Computed properties of Y2CuInO5 (P3m1)

This crystal was derived from Sc2CuGaO5 (P3m1; itself made from Ge2Sb2Te5 by substitution) by replacing Ga by In, then replacing Sc by Y.

r2SCAN+rVV10: meta-GGA DFT (VASP), gave the structure
rev-vdW-DF2: plane-wave DFT (VASP), relaxed for itself
LDA+U: plane-wave DFT (GPAW; U = 5.0 eV on Cu 3d), relaxed for itself

Computing times, on virtual CPUs of a shared AMD EPYC server
Method | k-points | One run
r2SCAN+rVV10 (VASP) | 11×11×3 | not given
rev-vdW-DF2 (VASP) | 11×11×3 | not given
LDA+U (GPAW) | 11×11×3 | 2.7 min on 4 CPUs
revTPSS (VASP) | 11×11×3 | not given
TASK (VASP) | 11×11×3 | not given
HSE06 (VASP) | 6×6×2 | not given
One run is the wall time to compute the 9-atom cell from scratch, at fixed geometry with those k-points, plus any analysis of its bands, orbitals and charges, which differs between methods.

A machine-learned potential finds that this structure, once disturbed, distorts and gains at least 201 meV per atom. Optical values are for the mean permittivity over polarisations, from direct transitions, broadened by 0.1 eV or more, and lack excitons, local fields and phonons. They have a k-mesh of their own (16×16×4), which can leave them a few per cent off. In tests on transparent crystals, the index at 589 nm was typically 11% too high in PBEsol and 6% too high in r2SCAN. In tests on known crystals, the index and extinction at 193 nm were typically 0.1 off, and at times 0.6.

data_Y2CuInO5
_symmetry_space_group_name_H-M 'P3m1'
_symmetry_Int_Tables_number 156
_cell_length_a 3.447
_cell_length_b 3.447
_cell_length_c 11.88
_cell_angle_alpha 90
_cell_angle_beta 90
_cell_angle_gamma 120
loop_
_atom_site_label
_atom_site_fract_x
_atom_site_fract_y
_atom_site_fract_z
O1 0 0 0.0169
O2 0.6667 0.3333 0.8076
O3 0.3333 0.6667 0.2009
O4 0.3333 0.6667 0.6137
O5 0.6667 0.3333 0.3905
Y1 0 0 0.6843
Y2 0 0 0.331
Cu1 0.3333 0.6667 0.8711
In1 0.6667 0.3333 0.0841

Y has 6 O at 2.11 to 2.52 Å; In has 6 O at 2.14 to 2.43 Å; Cu has 3 O at 2.13 Å.

Property | r2SCAN+rVV10 | rev-vdW-DF2 | LDA+U
Formation energy (eV/atom) | −2.517 | −2.401 | n/a
Volume per atom (Å³) | 13.58 | 13.92 | 12.96
Reflectance at 589 nm (%) | 14.1 | 15.8 | n/a
Refractive index at 589 nm | 2.15 | 2.25 | n/a
Extinction coefficient at 193 nm | 0.76 | 1.03 | n/a

It has no band gap in r2SCAN+rVV10.